Crystal record: Zn4As5P3 (P1)

Zn4As5P3 was derived from ZnP2 (Pna21) by replacing 62.5% of the P by As in an ordered pattern.

Structure relaxed by r2SCAN in the program VASP. Also run on that structure: G0W0@r2SCAN (VASP).

Computing times, on virtual CPUs of a shared Intel Xeon server
Method | k-points | One run
r2SCAN (VASP) | 3×5×5 | 3.5 min on 6 CPUs
mBJ (VASP) | 3×5×5 | 28 min on 2 CPUs
TASK (VASP) | 3×5×5 | 4 min on 4 CPUs
B1WC (VASP) | 2×3×3 | 2.4 min on 12 CPUs
HSE06 (VASP) | 2×3×3 | 3.7 min on 12 CPUs
G0W0@r2SCAN (VASP) | 1×2×2 | 5.5 min on 8 CPUs
evGW0@r2SCAN (VASP) | 1×2×2 | 8 min on 16 CPUs
One run is the wall time to compute the 12-atom cell from scratch, at fixed geometry with those k-points, plus any analysis of its bands, orbitals and charges, which differs between methods. Semilocal runs correct the energies, forces and stresses of HSE06 (VASP) for a coarse k-mesh, and a single run's time leaves them out.

The G0W0@r2SCAN k-mesh misses a band edge, which was reached by a step of 0.68 eV along the r2SCAN bands. The formation energy's elemental references include orthorhombic P. Optical values are for the mean permittivity over polarisations, from direct transitions, broadened by 0.1 eV or more, and lack excitons, local fields and phonons. They have a k-mesh of their own (4×8×8), which can leave them a few per cent off. For G0W0@r2SCAN they come from the transitions of r2SCAN, all moved by the difference between the direct gaps, which can jump by a few tenths of an eV where that gap changes its k-point or its bands. The onset of absorption is not the band gap. In tests on known crystals, it was typically 23% too low in PBEsol and 8% too low in r2SCAN.

data_Zn4As5P3
_symmetry_space_group_name_H-M 'P1'
_symmetry_Int_Tables_number 1
_cell_length_a 5.225
_cell_length_b 5.274
_cell_length_c 9.564
_cell_angle_alpha 89.97
_cell_angle_beta 89.94
_cell_angle_gamma 89.98
loop_
_atom_site_label
_atom_site_fract_x
_atom_site_fract_y
_atom_site_fract_z
P1 0.1611 0.7459 0.9971
P2 0.6603 0.255 0.003
P3 0.6622 0.2498 0.5027
As1 0.1605 0.7465 0.4971
As2 0.3338 0.4248 0.8636
As3 0.8323 0.5749 0.136
As4 0.8261 0.9333 0.6414
As5 0.3405 0.0811 0.3598
Zn1 0.9957 0.0921 0.864
Zn2 0.4966 0.9106 0.1369
Zn3 0.5066 0.5887 0.6431
Zn4 0.9923 0.3971 0.3553

Method | Band gap (eV) | Formation energy (eV/atom) | Volume per atom (Å³) | Onset of strong absorption (10 per μm), in eV
r2SCAN | 1.47 | −0.244 | 21.96 | 2.14
G0W0@r2SCAN | 1.94 | n/a | n/a | 2.71

In r2SCAN the gap is indirect. The self-consistent evGW0@r2SCAN in the program VASP gives a band gap of 2.02 eV. The machine-learned potential PET-OMat-S+D3(BJ) disagrees on the formation energy, giving −0.084 eV/atom.

At 0 K, the machine-learned potential PET-OMat-S+D3(BJ) finds no imaginary vibration in a supercell of 48 atoms. Its r2SCAN energy of mixing from ZnP2 and ZnAs2 in the Pna21 structure is +19 meV/atom.